Relaxed structures: Pt4Cu3Sn

One point defect at a time was put into Pt4Cu3Sn: Cu vacancy (next to 4 Cu and 8 Pt); N interstitial. The perfect cell has 32 atoms. Its lattice was held, and the atoms relaxed.

Pt4Cu3Sn (I4/mmm), relaxed in r2SCAN+D3(BJ)-ATM:
{"group": "I4/mmm", "cell": {"a": 4.02, "c": 14.164}, "sites": [["Cu", "2a", 0, 0, 0], ["Cu", "4e", 0, 0, 0.2488], ["Pt", "8g", 0, 0.5, 0.1306], ["Sn", "2b", 0, 0, 0.5]]}

A neutral Cu vacancy (next to 4 Cu and 8 Pt) in Pt4Cu3Sn (I4/mmm), 32-atom cell, relaxed in r2SCAN:
31
Lattice="-2.0148 -2.0148 7.0989 8.0593 0 0 0 8.0593 0" pbc="T T T"
Cu 4.031 -0.003 0.019
Sn 2.025 2.025 0.015
Cu -0.003 4.031 0.019
Cu 4.031 4.031 0.009
Pt 6.04 0 1.847
Pt 0 6.04 1.847
Pt 2.018 -0.006 1.851
Pt -0.006 2.018 1.851
Pt 4.035 2.053 1.885
Pt 2.053 4.035 1.885
Pt 6.005 4.03 1.88
Pt 4.03 6.005 1.88
Cu -0.004 -0.004 3.528
Cu 4.033 -0.003 3.528
Cu -0.003 4.033 3.528
Cu 2.017 2.017 3.56
Cu 6.043 2.017 3.566
Cu 2.017 6.043 3.566
Cu 6.042 6.042 3.568
Pt 2.015 0.001 5.24
Pt 0.001 2.015 5.24
Pt 4.03 2.036 5.216
Pt 2.036 4.03 5.216
Pt 6.026 4.028 5.227
Pt 4.028 6.026 5.227
Pt 6.045 0.002 5.253
Pt 0.002 6.045 5.253
Sn 4.02 0.01 7.08
Sn 0.01 4.02 7.08
Sn 4.021 4.021 7.087
Cu 6.042 6.042 7.097

A neutral Cu vacancy (next to 4 Cu and 8 Pt) in Pt4Cu3Sn (I4/mmm), 32-atom cell, relaxed in PBEsol:
31
Lattice="-2.0015 -2.0015 7.0884 8.0061 0 0 0 8.0061 0" pbc="T T T"
Cu 4.006 -0.004 0.018
Sn 2.013 2.013 0.016
Cu -0.004 4.006 0.018
Cu 4.006 4.006 0.01
Pt 6 -0.001 1.847
Pt -0.001 6 1.847
Pt 2.005 -0.006 1.851
Pt -0.006 2.005 1.851
Pt 4.008 2.04 1.893
Pt 2.04 4.008 1.893
Pt 5.965 4.004 1.888
Pt 4.004 5.965 1.888
Cu -0.004 -0.004 3.526
Cu 4.007 -0.004 3.525
Cu -0.004 4.007 3.525
Cu 1.999 1.999 3.552
Cu 6.008 1.999 3.558
Cu 1.999 6.008 3.558
Cu 6.007 6.007 3.561
Pt 2.002 0.001 5.23
Pt 6.004 0.002 5.243
Pt 0.001 2.002 5.23
Pt 4.003 2.026 5.197
Pt 2.026 4.003 5.197
Pt 5.983 4.002 5.209
Pt 0.002 6.004 5.243
Pt 4.002 5.983 5.209
Sn 3.992 0.011 7.07
Sn 0.011 3.992 7.07
Sn 3.993 3.993 7.077
Cu 6.001 6.001 7.085

A neutral Cu vacancy (next to 4 Cu and 8 Pt) in Pt4Cu3Sn (I4/mmm), 32-atom cell, relaxed in r2SCAN+D3(BJ)-ATM:
31
Lattice="-2.0101 -2.0101 7.082 8.0405 0 0 0 8.0405 0" pbc="T T T"
Cu 4.022 -0.003 0.018
Sn 2.021 2.021 0.016
Cu -0.003 4.022 0.018
Cu 4.022 4.022 0.008
Pt 2.014 -0.006 1.847
Pt 6.026 0 1.843
Pt -0.006 2.014 1.847
Pt 0 6.026 1.843
Pt 4.026 2.049 1.884
Pt 2.049 4.026 1.884
Pt 5.99 4.021 1.88
Pt 4.021 5.99 1.88
Cu -0.004 -0.004 3.52
Cu 4.024 -0.004 3.52
Cu -0.004 4.024 3.52
Cu 2.01 2.01 3.551
Cu 6.031 2.011 3.557
Cu 2.011 6.031 3.557
Cu 6.03 6.03 3.56
Pt 2.01 0 5.228
Pt 6.03 0.002 5.241
Pt 0 2.01 5.228
Pt 4.021 2.033 5.199
Pt 2.033 4.021 5.199
Pt 6.01 4.019 5.212
Pt 0.002 6.03 5.241
Pt 4.019 6.01 5.212
Sn 4.01 0.01 7.063
Sn 0.01 4.01 7.063
Sn 4.011 4.011 7.07
Cu 6.028 6.028 7.08

A neutral N interstitial in Pt4Cu3Sn (I4/mmm), 32-atom cell, relaxed in r2SCAN:
33
Lattice="-2.0148 -2.0148 7.0989 8.0593 0 0 0 8.0593 0" pbc="T T T"
Cu 4.119 0.003 0.006
Pt -0.012 6.026 1.447
Pt 2.018 0.004 1.625
Pt 6.04 4.024 1.714
Pt 4.042 2.025 1.805
Pt 6.031 0.019 1.852
Pt -0.009 2.03 1.875
Pt 2.041 4.019 1.907
Pt 4.046 6.038 1.888
Cu 0.059 -0.041 3.436
Cu 3.956 0.026 3.466
Cu 2.04 1.914 3.492
Cu 6.019 2.088 3.531
Cu 4.131 4.004 3.504
Cu -0.083 4.077 3.485
N -0.01 6.054 3.498
Cu 1.967 6.128 3.511
Cu 6.085 5.985 3.561
Pt 6.025 0.014 5.144
Pt 0.006 1.998 5.109
Pt 2.025 4.004 5.089
Pt 4.015 6.054 5.121
Pt 4.019 2.003 5.191
Pt 2.02 0.004 5.283
Pt 6.04 4.027 5.371
Pt 0.019 6.056 5.549
Cu 5.946 -1.917 7.048
Sn 4.058 -0.029 7.048
Cu 6.041 1.925 6.99
Cu 2.025 2.004 7.048
Sn 0.149 3.881 7.048
Sn 3.89 4.064 7
Sn -0.035 0.139 7.095

A neutral N interstitial in Pt4Cu3Sn (I4/mmm), 32-atom cell, relaxed in PBEsol:
33
Lattice="-2.0015 -2.0015 7.0884 8.0061 0 0 0 8.0061 0" pbc="T T T"
Cu 4.091 0.003 0.005
Pt -0.011 5.987 1.459
Pt 2.003 0.004 1.625
Pt 6 3.998 1.71
Pt 4.014 2.011 1.797
Pt 5.993 0.016 1.864
Pt -0.009 2.015 1.878
Pt 2.024 3.994 1.917
Pt 4.018 5.999 1.892
Cu 0.067 -0.04 3.437
Cu 3.927 0.032 3.463
Cu 2.033 1.899 3.486
Cu 5.973 2.078 3.523
Cu -0.09 4.048 3.482
Cu 4.106 3.972 3.5
Cu 6.045 5.938 3.549
N -0.008 6.012 3.493
Cu 1.956 6.095 3.504
Pt 5.989 0.012 5.122
Pt 0.005 1.986 5.094
Pt 2.01 3.981 5.069
Pt 3.99 6.014 5.108
Pt 3.994 1.99 5.189
Pt 2.006 0.004 5.276
Pt 6.001 4.001 5.361
Pt 0.017 6.016 5.527
Cu 5.909 -1.905 7.037
Sn 4.037 -0.034 7.037
Cu 6.002 1.914 6.981
Cu 2.011 1.992 7.037
Sn 0.15 3.853 7.037
Sn 3.861 4.042 6.992
Sn -0.039 0.142 7.083

A neutral N interstitial in Pt4Cu3Sn (I4/mmm), 32-atom cell, relaxed in r2SCAN+D3(BJ)-ATM:
33
Lattice="-2.0101 -2.0101 7.082 8.0405 0 0 0 8.0405 0" pbc="T T T"
Cu 4.11 0.003 0.006
Pt -0.012 6.012 1.442
Pt 2.012 0.003 1.621
Pt 6.027 4.016 1.709
Pt 4.032 2.02 1.8
Pt 6.018 0.018 1.852
Pt -0.009 2.025 1.872
Pt 2.035 4.011 1.907
Pt 4.037 6.024 1.885
Cu 0.061 -0.04 3.429
Cu 3.946 0.027 3.458
Cu 2.037 1.908 3.484
Cu 6.004 2.085 3.522
Cu 4.122 3.994 3.496
Cu -0.085 4.067 3.478
N -0.009 6.04 3.49
Cu 1.963 6.116 3.502
Cu 6.071 5.969 3.551
Pt 6.012 0.013 5.128
Pt 0.006 1.994 5.095
Pt 2.02 3.996 5.073
Pt 4.005 6.04 5.108
Pt 4.01 1.998 5.18
Pt 2.015 0.003 5.27
Pt 6.027 4.018 5.359
Pt 0.018 6.042 5.537
Cu 5.931 -1.911 7.031
Sn 4.05 -0.03 7.031
Cu 6.027 1.92 6.974
Cu 2.021 1.999 7.031
Sn 0.151 3.87 7.031
Sn 3.879 4.056 6.983
Sn -0.035 0.141 7.079
